Relaxed structures: HgSe

Films of HgSe with (100) faces were cut to different thicknesses. Each has the bulk's composition, and bare surfaces. The in-plane lattice was held at the bulk's, and all atoms relaxed.

The (100) surface of HgSe (Pmmn), 4.3 Å film, relaxed in PBEsol:
12
Lattice="13.5799 0 0 0 6.414 0 0 0 15.1689" pbc="T T F"
Se 4.45 2.191 6.329
Se 9.13 2.191 6.329
Se 0 0.733 6.476
Hg 6.79 1.277 6.895
Hg 1.813 2.188 7.463
Hg 11.767 2.188 7.463
Hg 4.977 4.226 7.706
Hg 8.603 4.226 7.706
Hg 0 5.137 8.274
Se 6.79 5.681 8.693
Se 2.34 4.223 8.84
Se 11.24 4.223 8.84

The (100) surface of HgSe (Pmmn), 6.5 Å film, relaxed in PBEsol:
18
Lattice="13.5799 0 0 0 6.414 0 0 0 17.3378" pbc="T T F"
Se 0 0.72 6.331
Se 4.628 2.576 6.355
Se 8.952 2.576 6.355
Hg 6.79 1.222 6.932
Hg 2.103 2.075 6.874
Hg 11.477 2.075 6.874
Hg 4.779 3.893 8.669
Hg 8.801 3.893 8.669
Se 2.052 4.104 8.669
Se 11.528 4.104 8.669
Se 6.79 5.644 8.669
Hg 0 5.821 8.669
Hg 6.79 1.222 10.406
Hg 2.103 2.075 10.464
Hg 11.477 2.075 10.464
Se 0 0.72 11.007
Se 4.628 2.576 10.983
Se 8.952 2.576 10.983

The (100) surface of HgSe (Pmmn), 8.7 Å film, relaxed in PBEsol:
24
Lattice="13.5799 0 0 0 6.414 0 0 0 19.5067" pbc="T T F"
Se 0 0.749 6.201
Se 4.645 2.354 6.388
Se 8.935 2.354 6.388
Hg 2.086 2.012 6.992
Hg 11.494 2.012 6.992
Hg 6.79 1.032 7.139
Hg 0 5.527 8.258
Hg 4.948 3.782 8.554
Hg 8.632 3.782 8.554
Se 2.14 4.069 8.678
Se 11.44 4.069 8.678
Se 6.79 5.595 8.952
Se 0 0.819 10.555
Se 4.65 2.345 10.829
Se 8.93 2.345 10.829
Hg 1.842 2.632 10.952
Hg 11.738 2.632 10.952
Hg 6.79 0.887 11.249
Hg 0 5.382 12.367
Hg 4.704 4.402 12.515
Hg 8.876 4.402 12.515
Se 2.145 4.06 13.118
Se 11.435 4.06 13.118
Se 6.79 5.665 13.306

The (100) surface of HgSe (Pmmn), 10.8 Å film, relaxed in PBEsol:
30
Lattice="13.5799 0 0 0 6.414 0 0 0 21.6757" pbc="T T F"
Se 0 0.75 6.297
Se 4.622 2.499 6.361
Se 8.958 2.499 6.361
Hg 2.096 2.06 6.94
Hg 11.484 2.06 6.94
Hg 6.79 1.17 6.977
Se 2.109 4.15 8.632
Se 11.471 4.15 8.632
Hg 0 5.772 8.563
Hg 4.879 3.801 8.651
Hg 8.701 3.801 8.651
Se 6.79 5.608 8.69
Se 0 0.823 10.838
Hg 6.79 0.789 10.838
Se 4.641 2.335 10.838
Se 8.939 2.335 10.838
Hg 1.777 2.755 10.838
Hg 11.803 2.755 10.838
Hg 4.879 3.801 13.024
Hg 8.701 3.801 13.024
Se 2.109 4.15 13.043
Se 11.471 4.15 13.043
Se 6.79 5.608 12.986
Hg 0 5.772 13.113
Hg 6.79 1.17 14.699
Hg 2.096 2.06 14.736
Hg 11.484 2.06 14.736
Se 4.622 2.499 15.314
Se 8.958 2.499 15.314
Se 0 0.75 15.378
